Sr3PdCu (P21/m)

The starting structure is a calculated one from the Alexandria database (agm005918511).

The geometry is from r2SCAN (our DFT code, 500 eV cutoff) under symmetry constraints. Single-point runs followed with the hybrid HSE06 (our DFT code). Values from PBEsol (our DFT code) and the machine-learned potential SevenNet-0 follow a separate relaxation.

Computing times, on virtual CPUs of a shared AMD EPYC server
Method | k-points | One run
r2SCAN (our DFT code) | 5×8×3 | 2.2 min on 1 CPU
r2SCAN (VASP) | 5×8×3 | not given
PBEsol (our DFT code) | 5×8×3 | 75 s on 1 CPU
r2SCAN+rVV10 (our DFT code) | 5×8×3 | 87 s on 1 CPU
HSE06 (our DFT code) | 5×8×3 | 2.6 min on 8 CPUs
SevenNet-0 | n/a | under 1 s on 1 CPU
One run is the wall time to compute the 10-atom cell from scratch, at fixed geometry with those k-points, plus any analysis of its bands, orbitals and charges, which differs between methods.

HSE06 tends to make a metal's bands too wide and its moments too large, so a GGA is often nearer to measurement. The density of states is a broadened average over interpolated bands, and can be 20% or more from the value at the Fermi level itself.

The crystal is monoclinic (P21/m). Its primitive cell in POSCAR format:
Sr3PdCu
1.0
7.3508 0 -0.1586
0 4.1977 0
-2.3374 0 10.8602
Cu Sr Pd
2 6 2
Direct
0.5684 0.75 0.7182
0.4316 0.25 0.2818
0.2283 0.75 0.0702
0.7717 0.25 0.9298
0.2607 0.75 0.4326
0.7393 0.25 0.5674
0.7557 0.75 0.2462
0.2443 0.25 0.7538
0.9293 0.75 0.7793
0.0707 0.25 0.2207

At 0 K, PBEsol finds no imaginary vibration at the zone centre.

Property | Method and value
Formation energy (eV/atom) | r2SCAN gives −0.259, PBEsol gives −0.229, SevenNet-0 gives −0.298
Volume per atom (Å³) | r2SCAN gives 33.36, PBEsol gives 31.74, SevenNet-0 gives 34.18
Bulk modulus (GPa) | PBEsol gives 25, SevenNet-0 gives 22
Density of states at E_F (states/eV per atom) | r2SCAN gives 0.53, HSE06 gives 0.44, PBEsol gives 0.57
Shear modulus (GPa) | PBEsol gives 13, SevenNet-0 gives 10
Debye temperature from elasticity (K) | PBEsol gives 178, SevenNet-0 gives 157
Highest phonon at Γ (cm⁻¹) | PBEsol gives 157, SevenNet-0 gives 140

It has no band gap in r2SCAN. It has none in HSE06 either.